Relaxed structures from a DFT study of interstitial C in InAs (F-43m)

They can include metastable forms and reference structures, such as a clean host or a free molecule. Learned potentials proposed many of the starting structures, and made any amorphous part.

A periodic cell (As27CIn27, charge +2), relaxed in r2SCAN+rVV10:
55
Lattice="9.1235 0 -9.1235 0 9.1235 -9.1235 9.1235 9.1235 0" pbc="T T T"
C 10.06 10.552 -16.659
As 13.711 13.754 -16.666
As 16.627 16.709 -16.621
As 10.548 13.618 -13.789
As 10.554 7.599 -13.659
As 7.558 10.581 -13.701
As 13.691 10.737 -13.665
As 16.687 13.726 -13.677
As 13.57 16.717 -13.639
In 12.153 6.112 -12.193
In 15.18 9.124 -12.163
In 12.08 12.222 -12.181
In 15.151 15.237 -12.161
In 9.072 9.145 -12.107
As 10.559 4.622 -10.702
As 13.647 7.623 -10.653
As 4.638 10.671 -10.71
As 10.62 10.663 -10.656
As 16.642 10.747 -10.687
As 13.588 13.748 -10.67
As 7.552 7.6 -10.631
As 7.604 13.715 -10.639
As 10.54 16.799 -10.593
In 15.2 6.134 -9.151
In 15.095 12.236 -9.155
In 9.088 6.124 -9.097
In 6.095 9.146 -9.09
In 17.926 9.142 -9.101
In 12.133 9.155 -9.135
In 9.115 12.183 -9.136
In 12.088 15.247 -9.115
As 2.363 9.979 -8.389
As 7.592 4.521 -7.649
As 4.601 7.545 -7.592
As 10.622 7.631 -7.62
As 7.618 10.657 -7.609
As 13.658 10.656 -7.626
As 10.625 13.685 -7.605
In 9.017 2.903 -6.168
In 6.137 6.027 -6.06
In 12.076 6.102 -6.076
In 9.117 9.134 -6.084
In 6.126 12.173 -6.106
In 12.161 12.175 -6.101
In 9.115 15.177 -6.098
In 15.06 9.12 -6.034
In 3.239 8.919 -5.805
As 4.54 4.566 -4.573
As 7.585 7.629 -4.569
As 10.633 10.663 -4.586
In 6.158 3.102 -3.117
In 9.104 6.083 -3.084
In 9.108 12.17 -3.107
In 2.971 0.044 -3.011
In 3.341 3.439 -0.328

A periodic cell (As27CIn27, charge +4), relaxed in r2SCAN+rVV10:
55
Lattice="9.1235 0 -9.1235 0 9.1235 -9.1235 9.1235 9.1235 0" pbc="T T T"
As 13.707 13.632 -16.805
As 10.734 10.622 -16.731
As 16.693 16.641 -16.694
In 15.13 12.199 -15.143
As 10.668 7.548 -13.693
As 13.675 10.582 -13.683
As 16.804 13.619 -13.727
As 7.69 10.692 -13.618
As 11.042 13.906 -13.385
As 13.422 16.291 -13.441
C 12.592 14.779 -12.6
In 9.166 9.039 -12.191
In 6.42 6.094 -12.132
In 12.06 11.791 -12.063
As 13.374 13.905 -11.061
As 10.677 4.515 -10.684
As 13.686 7.554 -10.673
As 4.62 10.611 -10.69
As 16.718 10.632 -10.741
As 7.646 13.665 -10.657
As 7.649 7.678 -10.558
As 10.516 10.515 -10.511
As 10.542 16.852 -10.535
In 9.208 6.071 -9.215
In 12.204 9.051 -9.156
In 2.951 6.188 -9.097
In 6.072 9.171 -9.065
In 9.061 12.16 -9.057
In 9.005 0.088 -9.017
In 6.313 2.917 -9.005
As 10.543 7.691 -7.666
As 13.641 10.678 -7.662
As 7.645 4.68 -7.614
As 4.584 7.581 -7.622
As 10.67 13.656 -7.645
As 7.532 10.692 -7.535
In 12.111 6.111 -6.428
In 6.328 0.258 -6.295
In 9.06 2.932 -6.275
In 3.051 3.084 -6.072
In 0.068 6.048 -6.093
In 3.062 9.048 -6.071
In 9.064 9.176 -6.068
In 6.063 6.113 -6.048
As 4.589 4.552 -4.581
As 7.633 7.585 -4.571
As 10.696 10.607 -4.619
In 0.082 3.002 -3.083
In 3.06 6.037 -3.062
In 6.064 9.051 -3.065
In 2.962 0.043 -2.954
In 6.082 3.087 -3.037
In 9.111 6.184 -2.94
In 3.077 3.003 -0.083
In 6.083 6.056 -0.065

A periodic cell (As27CIn27), relaxed in r2SCAN+rVV10:
55
Lattice="9.1235 0 -9.1235 0 9.1235 -9.1235 9.1235 9.1235 0" pbc="T T T"
In 15.175 15.164 -18.225
As 10.551 10.638 -16.741
As 13.615 13.699 -16.673
As 16.722 16.653 -16.7
In 12.171 9.19 -15.255
In 15.141 17.973 -15.047
In 14.642 12.951 -14.352
As 17.221 13.424 -14.009
As 10.427 13.619 -13.761
As 10.714 7.623 -13.708
As 7.512 10.553 -13.681
As 13.542 10.691 -13.587
As 13.507 16.249 -13.515
C 14.185 14.546 -12.705
In 7.122 5.975 -12.278
In 15.158 9.146 -12.184
In 9.181 9.15 -12.197
In 6.038 12.128 -12.146
In 11.821 12.058 -12.148
In 12.186 18.071 -12.071
As 13.404 13.83 -11.05
As 16.68 10.73 -10.733
As 10.711 4.54 -10.634
As 13.693 7.59 -10.634
As 7.712 7.729 -10.554
As 4.541 10.581 -10.627
As 7.561 13.648 -10.634
As 10.437 16.752 -10.639
As 10.52 10.593 -10.495
In 15.061 12.324 -9.356
In 12.151 15.334 -9.261
In 9.181 6.074 -9.122
In 12.202 9.127 -9.102
In 18.079 9.189 -9.119
In 3.046 12.109 -9.079
In 6.151 9.269 -8.988
In 8.992 12.141 -8.993
As 10.831 13.619 -7.763
As 7.502 4.587 -7.721
As 4.542 7.645 -7.658
As 10.559 7.707 -7.615
As 13.818 10.576 -7.619
As 7.389 10.905 -7.349
In 0.286 6.11 -6.286
In 8.912 2.988 -6.168
In 11.905 6.043 -6.197
In 6.031 6.103 -6.126
In 8.997 9.244 -6.137
In 12.247 12.082 -6.126
As 4.569 4.534 -4.59
As 7.532 7.638 -4.609
As 10.81 10.458 -4.61
In 0.25 2.879 -3.052
In 3.083 6.071 -3.058
In 9.003 6.07 -3.088

A periodic cell (As27CIn27, charge -2), relaxed in r2SCAN+rVV10:
55
Lattice="9.1235 0 -9.1235 0 9.1235 -9.1235 9.1235 9.1235 0" pbc="T T T"
In 9.503 9.523 -17.891
As 14.085 14.077 -17.003
As 16.943 16.962 -16.66
As 11.915 11.906 -16.406
C 10.519 10.546 -16.227
In 14.772 12.04 -15.452
In 18.111 15.113 -15.177
In 15.059 18.082 -15.175
In 11.855 9.136 -15.135
In 9.101 11.828 -15.112
As 13.415 16.458 -13.89
As 16.499 13.517 -13.839
As 10.496 7.512 -13.621
As 7.455 10.485 -13.623
As 13.614 10.519 -13.6
As 10.515 13.572 -13.597
In 15.061 15.127 -12.295
In 18.155 12.193 -12.249
In 8.991 9.014 -12.065
In 15.267 9.193 -12.094
In 12.103 12.085 -12.115
In 9.216 15.246 -12.078
As 10.62 4.631 -10.826
As 4.605 10.592 -10.814
As 13.728 7.64 -10.656
As 7.662 13.697 -10.66
As 7.431 7.444 -10.641
As 10.562 10.55 -10.598
As 13.631 13.633 -10.615
As 16.868 10.655 -10.525
As 10.652 16.869 -10.513
In 9.082 6 -9.16
In 6.114 3.051 -9.103
In 3.037 6.1 -9.101
In 5.984 9.081 -9.134
In 12.145 9.061 -9.094
In 9.066 12.118 -9.08
As 10.595 7.5 -7.619
As 7.498 10.587 -7.607
As 13.677 10.609 -7.606
As 10.598 13.677 -7.599
As 7.678 4.458 -7.511
As 4.458 7.655 -7.509
In 11.931 5.513 -6.434
In 6.121 6.106 -6.103
In 9.08 9.075 -6.092
In 12.14 12.143 -6.103
As 4.567 4.567 -4.611
As 10.604 10.625 -4.594
As 7.616 7.589 -4.49
In 6.116 3.078 -3.085
In 3.087 6.153 -3.108
In 12.156 9.021 -3.15
In 3.481 3.474 -0.46
In 6.487 6.446 -0.134

A periodic cell (As27CIn27, charge -1, atomic moments summing to 0.5 μB), relaxed in r2SCAN+rVV10:
55
Lattice="9.1235 0 -9.1235 0 9.1235 -9.1235 9.1235 9.1235 0" pbc="T T T"
In 9.376 9.397 -17.96
As 13.963 13.914 -16.909
As 16.85 16.884 -16.671
As 11.677 11.829 -16.38
C 10.348 10.45 -16.295
In 12.07 14.917 -15.369
In 11.83 9.11 -15.212
In 18.16 15.151 -15.189
In 15.079 18.134 -15.177
In 8.987 11.788 -15.14
As 13.604 10.588 -13.768
As 13.53 16.536 -13.773
As 10.484 13.587 -13.726
As 16.643 13.603 -13.704
As 10.515 7.534 -13.612
As 7.431 10.49 -13.564
In 15.225 9.219 -12.188
In 12.105 12.142 -12.234
In 15.128 15.155 -12.19
In 9.172 15.235 -12.136
In 9.011 9.028 -12.048
As 4.681 10.535 -10.831
As 10.685 4.578 -10.744
As 13.715 7.663 -10.688
As 10.601 10.606 -10.663
As 13.619 13.623 -10.65
As 7.525 7.448 -10.562
As 16.813 10.638 -10.567
As 7.63 13.723 -10.649
As 10.619 16.829 -10.557
In 6.088 3.043 -9.129
In 9.142 5.95 -9.091
In 6.032 9.076 -9.094
In 12.145 9.105 -9.137
In 9.106 12.147 -9.133
In 12.145 15.209 -9.144
As 10.636 7.54 -7.627
As 4.437 7.645 -7.556
As 7.583 10.605 -7.625
As 13.671 10.616 -7.612
As 10.608 13.685 -7.609
As 7.629 4.451 -7.522
In 5.98 12.148 -6.187
In 6.086 6.115 -6.117
In 9.112 9.076 -6.101
In 12.148 12.154 -6.11
As 4.547 4.584 -4.612
As 10.631 10.621 -4.599
As 7.595 7.605 -4.541
In 6.099 3.126 -3.078
In 3.07 6.136 -3.082
In 12.134 9.043 -3.113
In 9.116 12.152 -3.06
In 3.469 3.256 -0.404
In 6.321 6.356 -0.075

A periodic cell (As27CIn27, charge +1, atomic moments summing to 0.6 μB), relaxed in r2SCAN+rVV10:
55
Lattice="9.1235 0 -9.1235 0 9.1235 -9.1235 9.1235 9.1235 0" pbc="T T T"
C 9.984 10.504 -16.655
As 13.75 13.803 -16.653
As 16.595 16.674 -16.634
As 10.562 13.62 -13.781
As 10.559 7.604 -13.688
As 7.572 10.611 -13.746
As 13.684 10.71 -13.652
As 16.695 13.694 -13.639
As 13.578 16.731 -13.626
In 15.191 9.113 -12.164
In 12.092 12.217 -12.172
In 15.148 15.228 -12.154
In 9.061 9.155 -12.15
As 4.645 10.681 -10.774
As 10.615 4.603 -10.679
As 13.636 7.622 -10.658
As 10.604 10.661 -10.661
As 7.597 13.702 -10.681
As 7.564 7.607 -10.644
As 16.66 10.683 -10.641
As 13.6 13.731 -10.647
As 10.503 16.797 -10.585
In 9.101 6.111 -9.121
In 12.117 9.148 -9.133
In 6.062 9.154 -9.136
In 9.089 12.183 -9.143
In 15.117 12.205 -9.148
In 12.07 15.259 -9.134
In 17.995 9.144 -8.986
As 2.478 10.227 -8.272
As 7.604 4.524 -7.654
As 4.593 7.546 -7.62
As 10.607 7.627 -7.608
As 7.585 10.653 -7.616
As 13.636 10.656 -7.617
As 10.603 13.69 -7.614
In 9.082 2.906 -6.204
In 6.125 6.04 -6.1
In 12.087 6.113 -6.062
In 9.088 9.136 -6.081
In 6.107 12.173 -6.086
In 12.128 12.179 -6.098
In 9.077 15.166 -6.088
In 15.069 9.113 -6.043
In 3.195 8.967 -5.89
As 4.541 4.575 -4.603
As 7.582 7.602 -4.572
As 10.613 10.655 -4.573
In 6.146 3.086 -3.159
In 3.027 6.11 -3.087
In 9.13 6.085 -3.072
In 12.069 9.152 -2.988
In 9.11 12.147 -3.039
In 3.401 3.409 -0.262
In 6.086 6.124 -0.06

A periodic cell (As27CIn27, charge +3, atomic moments summing to 0.5 μB), relaxed in r2SCAN+rVV10:
55
Lattice="9.1235 0 -9.1235 0 9.1235 -9.1235 9.1235 9.1235 0" pbc="T T T"
As 13.71 13.65 -16.82
As 10.702 10.647 -16.718
As 16.687 16.677 -16.685
In 15.134 12.22 -15.15
As 10.66 7.562 -13.701
As 13.69 10.569 -13.71
As 16.824 13.634 -13.738
As 7.64 10.66 -13.649
As 13.45 16.3 -13.459
As 11.063 13.93 -13.418
C 12.625 14.764 -12.628
In 9.151 9.074 -12.206
In 6.446 6.123 -12.141
In 12.079 11.808 -12.103
As 13.422 13.902 -11.096
As 10.68 4.52 -10.681
As 13.698 7.56 -10.665
As 4.605 10.605 -10.685
As 16.709 10.646 -10.71
As 7.647 13.666 -10.679
As 7.678 7.688 -10.545
As 10.534 10.534 -10.541
As 10.545 16.842 -10.543
In 9.179 6.032 -9.19
In 12.212 9.082 -9.161
In 3.067 12.118 -9.192
In 2.973 6.175 -9.137
In 6.076 9.171 -9.068
In 9.078 12.171 -9.078
In 9.003 0.097 -9.002
In 6.25 2.913 -8.975
As 10.532 7.7 -7.702
As 10.689 13.66 -7.658
As 7.64 4.63 -7.591
As 4.584 7.573 -7.633
As 13.654 10.632 -7.608
As 7.543 10.706 -7.545
In 12.115 6.145 -6.444
In 6.131 0.066 -6.09
In 9.106 2.986 -6.149
In 3.05 3.067 -6.079
In 0.068 6.065 -6.131
In 6.064 6.094 -6.06
In 3.047 9.056 -6.104
In 9.068 9.173 -6.077
As 4.578 4.548 -4.573
As 7.628 7.581 -4.581
As 10.684 10.607 -4.605
In 0.069 3.002 -3.067
In 3.059 6.059 -3.063
In 6.083 9.063 -3.056
In 2.965 0.021 -2.963
In 6.086 3.062 -3.044
In 9.125 6.183 -2.957
In 6.122 6.068 -0.055

A periodic cell (As27CIn27, charge +2), relaxed in r2SCAN+rVV10:
55
Lattice="9.1235 0 -9.1235 0 9.1235 -9.1235 9.1235 9.1235 0" pbc="T T T"
As 13.705 13.602 -16.759
As 16.659 16.798 -16.812
As 10.643 10.624 -16.736
In 9.021 6.221 -15.217
In 9.104 12.101 -15.213
In 12.146 15.061 -15.232
In 15.21 18.046 -15.056
As 16.798 13.611 -13.753
As 10.642 7.616 -13.694
As 7.567 10.588 -13.697
As 13.684 10.63 -13.694
As 10.61 13.602 -13.682
As 13.726 16.446 -13.655
In 9.1 9.083 -12.165
In 12.152 12.114 -12.169
In 9.138 15.156 -12.182
In 12.157 6.235 -12.054
In 15.246 9.227 -12.127
In 6.109 12.105 -12.15
In 15.289 14.983 -12.093
In 12.34 18.037 -12.146
As 10.698 4.488 -10.721
As 7.594 7.528 -10.667
As 4.567 10.595 -10.677
As 10.565 16.802 -10.714
As 13.766 7.68 -10.581
As 10.633 10.592 -10.641
As 16.72 10.807 -10.647
As 13.614 13.62 -10.592
As 7.62 13.665 -10.641
In 9.075 0.101 -9.173
In 9.011 5.848 -9.237
In 3.043 6.23 -9.231
In 11.984 8.915 -9.161
In 6.107 9.091 -9.153
In 3.045 12.108 -9.143
In 9.131 12.104 -9.13
In 6.075 15.149 -9.122
In 15.001 12.1 -8.945
As 10.482 13.938 -7.781
As 10.566 7.317 -7.689
As 7.524 4.485 -7.554
As 4.573 7.621 -7.616
As 7.629 10.596 -7.616
As 13.373 10.343 -7.346
In 9.101 8.913 -6.265
In 3.077 4.043 -6.051
In 6.202 6.236 -6.089
In 3.047 9.127 -6.091
C 12.161 10.997 -6.074
In 6.096 12.113 -6.095
As 10.906 10.327 -4.854
As 7.673 7.685 -4.483
As 4.782 4.853 -4.347
In 9.313 12.085 -3.235

A periodic cell (As27CIn27, charge +2), relaxed in r2SCAN+rVV10:
55
Lattice="9.1235 0 -9.1235 0 9.1235 -9.1235 9.1235 9.1235 0" pbc="T T T"
In 9.143 9.084 -18.144
C 10.382 10.259 -16.758
As 13.758 13.743 -16.729
As 16.71 16.703 -16.687
As 11.409 11.479 -16.063
As 10.544 7.555 -13.694
As 7.551 10.545 -13.692
As 13.698 10.617 -13.67
As 10.63 13.708 -13.66
As 16.691 13.65 -13.669
As 13.646 16.702 -13.678
In 12.139 12.133 -12.16
In 15.183 15.198 -12.173
In 9.116 9.119 -12.124
As 10.561 4.599 -10.725
As 7.567 7.591 -10.654
As 13.664 7.584 -10.67
As 4.586 10.588 -10.713
As 7.601 13.657 -10.678
As 13.669 13.662 -10.672
As 10.634 10.627 -10.643
As 16.769 10.603 -10.587
As 10.648 16.75 -10.603
In 15.168 12.124 -9.158
In 12.139 15.155 -9.15
In 9.117 6.123 -9.126
In 6.106 9.142 -9.113
In 12.166 9.113 -9.14
In 9.121 12.164 -9.141
As 7.556 4.568 -7.68
As 4.554 7.57 -7.671
As 10.636 7.609 -7.622
As 7.616 10.642 -7.615
As 13.658 10.636 -7.623
As 10.633 13.66 -7.619
In 6.064 6.078 -6.104
In 12.139 6.102 -6.111
In 9.112 9.108 -6.093
In 15.121 9.086 -6.115
In 6.095 12.129 -6.099
In 12.154 12.159 -6.099
In 9.079 15.12 -6.106
In 8.842 3.217 -5.89
In 3.147 8.888 -5.947
As 4.553 4.546 -4.592
As 7.593 7.585 -4.587
As 10.624 10.636 -4.599
In 6.089 3.024 -3.094
In 3.034 6.092 -3.099
In 12.105 9.118 -3.079
In 9.095 12.1 -3.069
In 9.101 6.141 -2.995
In 6.13 9.092 -3.005
In 3.359 3.387 -0.39
In 6.153 6.137 -0.069

A periodic cell (As27CIn27, charge +1, atomic moments summing to 0.5 μB), relaxed in r2SCAN+rVV10:
55
Lattice="9.1235 0 -9.1235 0 9.1235 -9.1235 9.1235 9.1235 0" pbc="T T T"
As 10.471 10.941 -16.907
As 13.683 13.739 -16.735
As 16.738 16.704 -16.74
In 12.167 10.112 -15.205
In 15.319 12.35 -15.213
In 15.223 18.228 -15.205
As 10.89 7.29 -13.939
As 7.69 10.576 -13.717
As 10.635 13.732 -13.684
As 13.686 16.745 -13.671
As 16.775 13.791 -13.604
As 13.862 10.97 -13.516
In 9.31 9.012 -12.335
In 6.107 6.191 -12.1
In 6.162 11.965 -12.084
In 12.151 12.33 -12.058
In 12.15 18.23 -12.137
As 10.556 4.652 -10.689
As 13.679 7.582 -10.671
As 10.681 10.587 -10.723
As 16.705 10.636 -10.652
As 7.578 7.772 -10.611
As 4.513 10.592 -10.558
As 7.6 13.621 -10.643
As 13.735 13.776 -10.567
As 10.625 16.698 -10.625
In 12.164 3.214 -9.235
In 9.043 11.973 -9.201
In 9.064 6.184 -9.144
In 12.167 9.105 -9.138
In 15.189 12.135 -9.113
In 12.013 15.075 -9.111
In 9.115 18.228 -9.131
In 5.859 9.048 -8.892
As 7.535 4.633 -7.658
As 10.564 13.461 -7.658
As 10.631 7.621 -7.607
As 7.522 10.598 -7.553
As 13.691 10.598 -7.606
As 4.267 7.297 -7.303
In 9.105 15.075 -6.215
In 9.02 3.191 -6.071
In 12.164 6.132 -6.082
In 9.101 9.106 -6.07
In 12.157 12.093 -6.072
C 3.041 7.983 -6.027
In 6.075 5.936 -5.944
As 7.574 7.576 -4.559
As 4.62 4.336 -4.481
As 10.619 10.602 -4.538
In 6.059 9.103 -3.062
In 3.154 5.941 -3.031
In 9.089 6.072 -3.019
In 9.115 12.143 -3.04
In 6.099 6.08 -0.033

A periodic cell (As27CIn27, charge +1, atomic moments summing to 0.5 μB), relaxed in r2SCAN+rVV10:
55
Lattice="9.1235 0 -9.1235 0 9.1235 -9.1235 9.1235 9.1235 0" pbc="T T T"
In 9.117 9.175 -18.172
In 15.205 15.229 -18.21
As 13.678 13.705 -16.702
As 16.724 16.738 -16.683
As 10.568 10.709 -16.603
In 9.133 6.114 -15.164
In 15.197 12.197 -15.175
In 12.126 15.17 -15.191
In 15.191 18.18 -15.134
In 8.927 12.158 -15.006
As 10.678 7.63 -13.676
As 13.689 10.656 -13.675
As 16.726 13.71 -13.663
As 7.486 10.586 -13.553
As 10.6 13.684 -13.641
As 13.605 16.708 -13.646
In 9.185 9.188 -12.175
In 15.186 15.206 -12.168
In 9.112 3.082 -12.13
In 3.005 9.129 -12.103
In 12.168 12.164 -12.144
In 9.128 15.234 -12.098
In 6.025 12.152 -12.02
As 10.772 4.62 -10.741
As 7.513 7.746 -10.727
As 13.717 7.638 -10.618
As 16.709 10.633 -10.634
As 10.654 10.677 -10.591
As 7.594 13.7 -10.596
As 13.66 13.731 -10.6
As 10.621 16.75 -10.565
As 4.477 10.644 -10.54
In 9.406 6.516 -9.525
In 3.031 6.126 -9.051
In 12.211 9.175 -9.102
In 15.049 12.076 -9.118
In 9.121 12.202 -9.077
In 12.097 3.079 -9.033
In 6.049 9.166 -9.044
As 8.354 4.19 -8.586
As 10.669 7.661 -7.568
As 7.595 10.679 -7.569
As 4.637 7.545 -7.531
As 13.667 10.642 -7.468
As 10.644 13.703 -7.55
C 7.424 4.358 -7.043
In 6.173 5.929 -6.075
In 3.064 9.136 -6.091
In 9.089 9.151 -6.056
In 2.993 3.073 -5.987
As 7.618 7.558 -4.568
As 4.614 4.529 -4.526
As 10.607 10.64 -4.507
In 3.168 6.144 -3.11
In 6.091 9.112 -3.072

A periodic cell (As27CIn27), relaxed in r2SCAN+rVV10:
55
Lattice="9.1235 0 -9.1235 0 9.1235 -9.1235 9.1235 9.1235 0" pbc="T T T"
In 9.332 9.327 -17.997
As 13.851 13.901 -16.821
As 16.792 16.849 -16.691
C 10.263 10.501 -16.369
As 11.787 11.576 -16.23
In 15.169 12.199 -15.272
In 11.972 9.019 -15.213
In 8.931 11.836 -15.164
In 18.165 15.162 -15.23
As 13.643 10.614 -13.762
As 10.492 13.588 -13.781
As 16.704 13.637 -13.671
As 13.581 16.592 -13.708
As 10.51 7.558 -13.645
As 7.421 10.518 -13.579
In 12.1 12.159 -12.258
In 12.15 6.109 -12.169
In 15.164 15.162 -12.163
In 9.017 9.073 -12.072
As 4.736 10.503 -10.865
As 13.675 7.676 -10.706
As 10.596 10.642 -10.682
As 13.625 13.621 -10.677
As 7.596 13.744 -10.652
As 10.733 4.493 -10.626
As 7.586 7.455 -10.57
As 16.798 10.634 -10.57
As 10.606 16.8 -10.583
In 3.551 12.238 -9.437
In 15.334 6.32 -9.192
In 12.127 9.139 -9.156
In 9.092 12.171 -9.156
In 12.131 15.182 -9.18
In 9.157 5.95 -9.069
In 6.088 9.073 -9.108
In 15.186 12.156 -9.139
As 4.473 7.604 -7.627
As 10.62 7.592 -7.636
As 7.58 10.641 -7.63
As 13.653 10.624 -7.616
As 10.606 13.684 -7.625
As 7.589 4.467 -7.549
In 12.07 5.976 -6.149
In 6.064 6.104 -6.113
In 15.078 9.039 -6.065
In 9.097 9.112 -6.109
In 12.134 12.155 -6.113
As 4.507 4.597 -4.612
As 7.593 7.6 -4.574
As 10.625 10.629 -4.594
In 6.092 3.158 -3.104
In 9.148 6.096 -3.05
In 12.111 9.064 -3.096
In 6.128 9.185 -3.065
In 0.024 3.027 -3.023

A periodic cell (As27CIn27, charge +2), relaxed in r2SCAN+rVV10:
55
Lattice="9.1235 0 -9.1235 0 9.1235 -9.1235 9.1235 9.1235 0" pbc="T T T"
As 10.46 10.931 -16.907
As 13.684 13.728 -16.727
As 16.744 16.698 -16.724
In 12.175 10.156 -15.18
In 15.313 12.348 -15.198
In 15.214 18.216 -15.202
As 10.899 7.314 -13.954
As 7.671 10.597 -13.743
As 10.636 13.725 -13.683
As 13.678 16.737 -13.677
As 16.783 13.795 -13.589
As 13.887 10.95 -13.472
In 9.306 9.074 -12.342
In 6.115 6.217 -12.103
In 6.171 11.967 -12.072
In 12.152 18.22 -12.145
In 12.156 12.342 -12.048
As 10.544 4.669 -10.706
As 13.682 7.581 -10.663
As 10.697 10.601 -10.709
As 7.587 7.801 -10.627
As 4.488 10.611 -10.573
As 16.725 10.645 -10.632
As 7.594 13.641 -10.648
As 13.755 13.788 -10.566
As 10.63 16.698 -10.621
In 12.152 3.223 -9.226
In 9.065 6.217 -9.153
In 9.018 11.964 -9.219
In 12.164 9.099 -9.13
In 15.188 12.134 -9.107
In 11.976 15.021 -9.137
In 6.096 15.198 -9.14
In 9.115 18.207 -9.122
In 5.869 9.091 -8.918
As 7.522 4.663 -7.675
As 10.568 13.424 -7.656
As 10.638 7.616 -7.599
As 13.7 10.587 -7.615
As 7.522 10.606 -7.54
As 4.25 7.328 -7.321
In 9.093 15.02 -6.244
In 9.013 3.211 -6.084
In 12.162 6.116 -6.079
C 3.019 7.984 -6.063
In 9.102 9.099 -6.078
In 12.151 12.044 -6.078
In 6.081 5.907 -5.91
As 7.567 7.581 -4.564
As 4.603 4.309 -4.502
As 10.61 10.586 -4.536
In 3.204 5.901 -3.006
In 9.096 6.074 -3.03
In 6.094 9.086 -3.021
In 9.123 12.136 -3.046

A periodic cell (As64CIn64, charge +2), relaxed in r2SCAN+rVV10:
129
Lattice="-12.1647 0 12.1647 0 12.1647 12.1647 -12.1647 12.1647 0" pbc="T T T"
In -0.117 2.943 2.995
In -9.115 6.066 3.053
In -3.027 6.063 3.055
In -5.998 9.053 3.076
In -8.873 11.867 3.342
As -4.567 4.552 4.554
As -7.6 7.599 4.566
As -10.708 10.598 4.627
As -13.736 13.645 4.591
In -0.002 6.046 6.048
In -9.112 3.051 6.066
In -3.042 3.061 6.086
In -6.066 6.085 6.077
In -9.11 9.097 6.117
In -3.023 9.117 6.094
In -12.197 12.183 6.138
In -6.054 12.159 6.11
In -9.171 15.215 6.092
As -7.596 4.57 7.592
As -10.673 7.608 7.598
As -4.551 7.603 7.603
As -13.702 10.626 7.62
As -7.601 10.649 7.606
As -16.698 13.654 7.573
As -10.646 13.681 7.622
As -13.677 16.725 7.603
In -5.979 3.09 9.038
In -9.106 6.13 9.08
In -3.013 6.104 9.119
In -12.173 9.124 9.142
In -6.073 9.122 9.116
In -0.006 9.128 9.121
In -15.204 12.158 9.142
In -9.125 12.156 9.136
In -3.068 12.156 9.118
In -12.17 15.205 9.133
In -6.124 15.204 9.12
In -9.147 18.244 9.131
As -19.658 13.689 10.549
As -10.691 4.628 10.587
As -13.7 7.597 10.644
As -7.598 7.61 10.645
As -16.733 10.632 10.645
As -10.651 10.644 10.647
As -13.679 13.678 10.647
As -16.698 16.747 10.645
As -4.578 10.651 10.652
As -7.62 13.684 10.65
As -10.655 16.721 10.652
As -13.673 19.783 10.662
In -8.792 3.402 11.815
In -12.182 6.116 12.194
In -6.039 6.126 12.156
In -15.202 9.127 12.172
In -9.123 9.134 12.157
In -3.072 9.114 12.156
In -0.296 12.147 12.188
In -18.194 12.181 12.181
In -12.161 12.166 12.171
In -6.109 12.165 12.17
In -15.177 15.218 12.154
In -9.137 15.204 12.171
In -3.122 15.243 12.159
In -12.173 18.234 12.171
In -6.123 18.258 12.169
In -9.162 21.285 12.172
As -21.997 13.059 12.979
As -13.703 4.547 13.656
As -16.698 7.563 13.666
As -10.645 7.621 13.683
As -19.688 10.568 13.678
As -13.679 10.643 13.682
As -7.619 10.645 13.691
As -16.675 13.684 13.686
As -10.648 13.683 13.688
As -4.581 13.678 13.684
As -13.685 16.727 13.702
As -7.611 16.718 13.688
As -19.721 16.77 13.731
As -10.64 19.744 13.692
As -16.725 19.78 13.719
C -23.415 13.66 13.794
As -13.768 22.755 13.787
In -9.178 6.086 15.217
In -12.169 9.131 15.211
In -6.131 9.111 15.215
In -15.176 12.154 15.222
In -9.137 12.165 15.21
In -18.187 15.187 15.192
In -12.158 15.202 15.208
In -6.094 15.2 15.205
In -15.206 18.239 15.219
In -12.16 21.227 15.213
In -3.134 12.157 15.259
As -22.854 16.637 16.646
As -13.679 7.598 16.724
As -16.709 10.646 16.739
As -10.65 10.645 16.73
As -13.684 13.698 16.734
As -7.609 13.681 16.724
As -16.739 16.735 16.742
As -10.65 16.728 16.731
As -19.805 19.748 16.737
As -13.703 19.762 16.749
As -19.741 13.727 16.753
As -16.788 22.78 16.761
In -12.171 12.166 18.238
In -15.208 15.212 18.248
In -12.176 18.233 18.248
In -9.145 9.124 18.256
In -6.125 12.161 18.267
In -18.272 18.249 18.258
In -15.229 21.286 18.261
As -10.637 13.69 19.744
As -13.682 10.658 19.777
As -16.73 13.707 19.778
As -19.801 16.727 19.761
As -13.7 16.732 19.778
As -22.825 19.752 19.759
As -16.747 19.764 19.775
As -19.799 22.804 19.796
In -12.156 15.195 21.244
In -9.156 12.18 21.288
In -15.229 18.248 21.296
In -18.265 21.283 21.295
As -13.749 13.759 22.78
As -16.783 16.748 22.793
As -19.802 19.783 22.811
As -22.864 22.881 22.879
